Monoclinic CuIrBr6 from first principles

This crystal was derived from CuIrCl6 (C2/m) by replacing Cl by Br.

Method
VASP relaxed the cell in rev-vdW-DF2, with PBE PAW potentials (Cu, Br, Ir), a 500 eV cutoff, Gaussian smearing of 0.1 eV.

Computing times, on virtual CPUs of a shared AMD EPYC server
Method | k-points | One run
rev-vdW-DF2 (VASP) | 8×8×7 | not given
r2SCAN+D3(BJ) (VASP) | 8×8×7 | not given
PBEsol+DMFT (w2dynamics) | 6×6×6 | 14 min on 8 CPUs
One run is the wall time to compute the 8-atom cell from scratch, at fixed geometry with those k-points, plus any analysis of its bands, orbitals and charges, which differs between methods. DMFT's k-points and times are for primitive cells, which can have fewer atoms, and one run covers its bands and all the iterations of its loop.

rev-vdW-DF2 often misses the gap of magnetic compounds like this one. The formation energy's elemental references include the Br2 molecule. The density of states is a broadened average over interpolated bands, and can be 20% or more from the value at the Fermi level itself. The spins were started parallel, and another order may lie lower.

Structure
The crystal is monoclinic (C2/m). Its primitive cell in fractional coordinates:
a, b, c = 6.187, 6.187, 6.585 Å; α, β, γ = 102.58°, 102.58°, 115.4°
Br 0.2838 0.2838 0.7287
Br 0.7162 0.7162 0.2713
Br 0.0791 0.4025 0.247
Br 0.9209 0.5975 0.753
Br 0.5975 0.9209 0.753
Br 0.4025 0.0791 0.247
Cu 0 0 0
Ir 0.5 0.5 0.5

Properties
Property | rev-vdW-DF2
Formation energy (eV/atom) | −0.474
Spin moment per atom (μB) | 0.04
Volume per atom (Å³) | 25.99
Density of states at E_F (states/eV per atom) | 0.86

It has no band gap in rev-vdW-DF2, and the states at the Fermi level are mainly Br p and Ir d. The hybrid HSE06+D3(BJ) in the program VASP has no result, as it failed a test of convergence. Dynamical mean-field theory (PBEsol+DMFT in w2dynamics; U = 9.4 eV and J = 0.98 eV on Cu d; a static U of 3 eV on Br p) describes the paramagnet at 600 K. Such results depend on U and J, and some true Mott insulators stay metals. The paramagnet is a Fermi liquid. It has a mass enhancement of 1.0 and no large unscreened d moment.